Relaxed structures: TiAu

Biaxial strain was applied to TiAu in the (110) plane. Positive strain is tensile. The atoms and the rest of the lattice relaxed, so that the only stress is the imposed one.

TiAu (P4/nmm), relaxed in AM05 (Quantum ESPRESSO):
{"group": "P4/nmm", "origin": 2, "cell": {"a": 3.302, "c": 6.014}, "sites": [["Au", "2c", 0.25, 0.25, 0.3619], ["Ti", "2c", 0.25, 0.25, 0.8645]]}

TiAu (P4/nmm), relaxed in TM (VASP):
{"group": "P4/nmm", "origin": 2, "cell": {"a": 3.308, "c": 6.067}, "sites": [["Au", "2c", 0.25, 0.25, 0.3636], ["Ti", "2c", 0.25, 0.25, 0.8649]]}

TiAu (P4/nmm), -3% biaxial strain in the (110) plane, relaxed in r2SCAN (VASP):
{"group": "Cmme", "cell": {"a": 4.564, "b": 4.799, "c": 5.908}, "sites": [["Au", "4g", 0, 0.25, 0.6384], ["Ti", "4g", 0, 0.25, 0.1356]]}

TiAu (P4/nmm), -3% biaxial strain in the (110) plane, relaxed in PBEsol (VASP):
{"group": "Cmme", "cell": {"a": 4.533, "b": 4.764, "c": 5.827}, "sites": [["Au", "4g", 0, 0.25, 0.6379], ["Ti", "4g", 0, 0.25, 0.135]]}

TiAu (P4/nmm), -3% biaxial strain in the (110) plane, relaxed in AM05 (Quantum ESPRESSO):
{"group": "Cmme", "cell": {"a": 4.529, "b": 4.758, "c": 5.834}, "sites": [["Au", "4g", 0, 0.25, 0.6374], ["Ti", "4g", 0, 0.25, 0.1352]]}

TiAu (P4/nmm), -3% biaxial strain in the (110) plane, relaxed in TM (VASP):
{"group": "Cmme", "cell": {"a": 4.537, "b": 4.762, "c": 5.887}, "sites": [["Au", "4g", 0, 0.25, 0.636], ["Ti", "4g", 0, 0.25, 0.1349]]}

TiAu (P4/nmm), -1.5% biaxial strain in the (110) plane, relaxed in r2SCAN (VASP):
{"group": "Cmme", "cell": {"a": 4.635, "b": 4.752, "c": 5.999}, "sites": [["Au", "4g", 0, 0.25, 0.6388], ["Ti", "4g", 0, 0.25, 0.1359]]}

TiAu (P4/nmm), -1.5% biaxial strain in the (110) plane, relaxed in PBEsol (VASP):
{"group": "Cmme", "cell": {"a": 4.603, "b": 4.718, "c": 5.917}, "sites": [["Au", "4g", 0, 0.25, 0.6383], ["Ti", "4g", 0, 0.25, 0.1352]]}

TiAu (P4/nmm), -1.5% biaxial strain in the (110) plane, relaxed in AM05 (Quantum ESPRESSO):
{"group": "Cmme", "cell": {"a": 4.599, "b": 4.713, "c": 5.924}, "sites": [["Au", "4g", 0, 0.25, 0.6377], ["Ti", "4g", 0, 0.25, 0.1355]]}

TiAu (P4/nmm), -1.5% biaxial strain in the (110) plane, relaxed in TM (VASP):
{"group": "Cmme", "cell": {"a": 4.608, "b": 4.72, "c": 5.978}, "sites": [["Au", "4g", 0, 0.25, 0.6361], ["Ti", "4g", 0, 0.25, 0.1352]]}

TiAu (P4/nmm), +1.5% biaxial strain in the (110) plane, relaxed in r2SCAN (VASP):
{"group": "Cmme", "cell": {"a": 4.659, "b": 4.776, "c": 6.182}, "sites": [["Au", "4g", 0, 0.25, 0.3598], ["Ti", "4g", 0, 0.25, 0.8643]]}

TiAu (P4/nmm), +1.5% biaxial strain in the (110) plane, relaxed in PBEsol (VASP):
{"group": "Cmme", "cell": {"a": 4.627, "b": 4.743, "c": 6.097}, "sites": [["Au", "4g", 0, 0.25, 0.3606], ["Ti", "4g", 0, 0.25, 0.8648]]}

TiAu (P4/nmm), +1.5% biaxial strain in the (110) plane, relaxed in AM05 (Quantum ESPRESSO):
{"group": "Cmme", "cell": {"a": 4.625, "b": 4.739, "c": 6.104}, "sites": [["Au", "4g", 0, 0.25, 0.3613], ["Ti", "4g", 0, 0.25, 0.8646]]}

TiAu (P4/nmm), +1.5% biaxial strain in the (110) plane, relaxed in TM (VASP):
{"group": "Cmme", "cell": {"a": 4.635, "b": 4.748, "c": 6.16}, "sites": [["Au", "4g", 0, 0.25, 0.3631], ["Ti", "4g", 0, 0.25, 0.8651]]}

TiAu (P4/nmm), +3% biaxial strain in the (110) plane, relaxed in r2SCAN (VASP):
{"group": "Cmme", "cell": {"a": 4.61, "b": 4.847, "c": 6.273}, "sites": [["Au", "4g", 0, 0.25, 0.3589], ["Ti", "4g", 0, 0.25, 0.8648]]}

TiAu (P4/nmm), +3% biaxial strain in the (110) plane, relaxed in PBEsol (VASP):
{"group": "Cmme", "cell": {"a": 4.58, "b": 4.813, "c": 6.187}, "sites": [["Au", "4g", 0, 0.25, 0.3599], ["Ti", "4g", 0, 0.25, 0.8652]]}

TiAu (P4/nmm), +3% biaxial strain in the (110) plane, relaxed in AM05 (Quantum ESPRESSO):
{"group": "Cmme", "cell": {"a": 4.579, "b": 4.81, "c": 6.195}, "sites": [["Au", "4g", 0, 0.25, 0.3606], ["Ti", "4g", 0, 0.25, 0.8649]]}

TiAu (P4/nmm), +3% biaxial strain in the (110) plane, relaxed in TM (VASP):
{"group": "Cmme", "cell": {"a": 4.589, "b": 4.818, "c": 6.251}, "sites": [["Au", "4g", 0, 0.25, 0.3625], ["Ti", "4g", 0, 0.25, 0.8651]]}

TiAu (P4/nmm), +3% biaxial strain in the (110) plane, other dimensions held, relaxed in r2SCAN (VASP):
{"group": "Cmme", "cell": {"a": 4.706, "b": 4.847, "c": 6.273}, "sites": [["Au", "4g", 0, 0.25, 0.3588], ["Ti", "4g", 0, 0.25, 0.8636]]}

TiAu (P4/nmm), +3% biaxial strain in the (110) plane, other dimensions held, relaxed in PBEsol (VASP):
{"group": "Cmme", "cell": {"a": 4.673, "b": 4.813, "c": 6.187}, "sites": [["Au", "4g", 0, 0.25, 0.3599], ["Ti", "4g", 0, 0.25, 0.8639]]}

TiAu (P4/nmm), +3% biaxial strain in the (110) plane, other dimensions held, relaxed in AM05 (Quantum ESPRESSO):
{"group": "Cmme", "cell": {"a": 4.669, "b": 4.81, "c": 6.195}, "sites": [["Au", "4g", 0, 0.25, 0.3607], ["Ti", "4g", 0, 0.25, 0.8637]]}

TiAu (P4/nmm), +3% biaxial strain in the (110) plane, other dimensions held, relaxed in TM (VASP):
{"group": "Cmme", "cell": {"a": 4.678, "b": 4.818, "c": 6.251}, "sites": [["Au", "4g", 0, 0.25, 0.3625], ["Ti", "4g", 0, 0.25, 0.8643]]}
